Relaxed structures: PbO

Shear strain was applied to PbO between [100] and [001]. The strain is the decrease of the right angle between them, in hundredths of a radian. Only the atoms relaxed in the strained cells.

PbO (I4/m), relaxed in LDA (CP2K):
{"group": "I4/m", "cell": {"a": 9.946, "c": 3.396}, "sites": [["O", "8h", 0.1324, 0.6494, 0], ["Pb", "8h", 0.0684, 0.2547, 0]]}

PbO (I4/m), +1.2% shear strain between [100] and [001], relaxed in r2SCAN+rVV10 (our DFT code):
{"group": "P-1", "cell": {"a": 3.454, "b": 7.398, "c": 7.398, "alpha": 87.1, "beta": 76.99, "gamma": 76.99}, "sites": [["O", "2i", 0.1246, 0.2269, 0.5142], ["O", "2i", 0.3589, 0.5142, 0.7732], ["Pb", "2i", 0.0661, 0.6766, 0.1915], ["Pb", "2i", 0.2661, 0.8084, 0.6765]]}

PbO (I4/m), +1.2% shear strain between [100] and [001], relaxed in rVV10 (our DFT code):
{"group": "P-1", "cell": {"a": 3.541, "b": 7.438, "c": 7.438, "alpha": 86.98, "beta": 76.72, "gamma": 76.72}, "sites": [["O", "2i", 0.1306, 0.2152, 0.518], ["O", "2i", 0.3496, 0.518, 0.7849], ["Pb", "2i", 0.0719, 0.6756, 0.1836], ["Pb", "2i", 0.2604, 0.8164, 0.6756]]}

PbO (I4/m), +2.4% shear strain between [100] and [001], relaxed in r2SCAN+rVV10 (our DFT code):
{"group": "P-1", "cell": {"a": 3.454, "b": 7.384, "c": 7.384, "alpha": 87.3, "beta": 77.45, "gamma": 77.45}, "sites": [["O", "2i", 0.1197, 0.2273, 0.5141], ["O", "2i", 0.3613, 0.5142, 0.7736], ["Pb", "2i", 0.0663, 0.6766, 0.1914], ["Pb", "2i", 0.2746, 0.8084, 0.6766]]}

PbO (I4/m), +2.4% shear strain between [100] and [001], relaxed in rVV10 (our DFT code):
{"group": "P-1", "cell": {"a": 3.541, "b": 7.423, "c": 7.423, "alpha": 87.19, "beta": 77.18, "gamma": 77.18}, "sites": [["O", "2i", 0.1277, 0.2154, 0.518], ["O", "2i", 0.3506, 0.5181, 0.7851], ["Pb", "2i", 0.0734, 0.6755, 0.1836], ["Pb", "2i", 0.2668, 0.8164, 0.6756]]}

PbO (I4/m), +3.6% shear strain between [100] and [001], relaxed in r2SCAN+rVV10 (our DFT code):
{"group": "P-1", "cell": {"a": 3.454, "b": 7.37, "c": 7.37, "alpha": 87.51, "beta": 77.91, "gamma": 77.91}, "sites": [["O", "2i", 0.1146, 0.228, 0.514], ["O", "2i", 0.3638, 0.5142, 0.7739], ["Pb", "2i", 0.0663, 0.6767, 0.1913], ["Pb", "2i", 0.2833, 0.8081, 0.6766]]}

PbO (I4/m), +3.6% shear strain between [100] and [001], relaxed in rVV10 (our DFT code):
{"group": "P-1", "cell": {"a": 3.541, "b": 7.409, "c": 7.409, "alpha": 87.4, "beta": 77.64, "gamma": 77.64}, "sites": [["O", "2i", 0.1247, 0.2159, 0.5177], ["O", "2i", 0.3517, 0.5181, 0.7851], ["Pb", "2i", 0.0747, 0.6756, 0.1837], ["Pb", "2i", 0.2732, 0.8162, 0.6758]]}

PbO (I4/m), +3.6% shear strain between [100] and [001], relaxed in LDA (CP2K):
{"group": "P-1", "cell": {"a": 3.397, "b": 7.194, "c": 7.194, "alpha": 87.47, "beta": 77.81, "gamma": 77.81}, "sites": [["O", "2i", 0.1222, 0.2207, 0.5166], ["O", "2i", 0.3549, 0.517, 0.7835], ["Pb", "2i", 0.0715, 0.6772, 0.1859], ["Pb", "2i", 0.2752, 0.8127, 0.6769]]}
